Relaxed structures: IrTi7

The crystal structure of IrTi7 was changed from Fm-3m to Fmmm, I4/mmm or P2/m. The composition was held, and the atoms and the lattice relaxed within each structure's symmetry.

IrTi7 (Fmmm), unstable to distortion according to a learned potential, relaxed in PBEsol (Quantum ESPRESSO):
{"group": "Fmmm", "cell": {"a": 5.296, "b": 8.939, "c": 10.812}, "sites": [["Ir", "4a", 0, 0, 0], ["Ti", "4b", 0, 0, 0.5], ["Ti", "8i", 0, 0, 0.2362], ["Ti", "16j", 0.25, 0.25, 0.1246]]}

IrTi7 (I4/mmm), unstable to distortion according to a learned potential, relaxed in PBEsol (Quantum ESPRESSO):
{"group": "I4/mmm", "cell": {"a": 4.45, "c": 12.791}, "sites": [["Ir", "2a", 0, 0, 0], ["Ti", "2b", 0, 0, 0.5], ["Ti", "4e", 0, 0, 0.2559], ["Ti", "8g", 0, 0.5, 0.1162]]}

IrTi7 (P2/m), unstable to distortion according to a learned potential, relaxed in PBEsol (Quantum ESPRESSO):
{"group": "P2/m", "cell": {"a": 4.596, "b": 3.026, "c": 9.183, "beta": 95.87}, "sites": [["Ir", "1a", 0, 0, 0], ["Ti", "1c", 0, 0, 0.5], ["Ti", "1e", 0.5, 0.5, 0], ["Ti", "1h", 0.5, 0.5, 0.5], ["Ti", "2m", 0.4458, 0, 0.7478], ["Ti", "2n", 0.0437, 0.5, 0.2366]]}
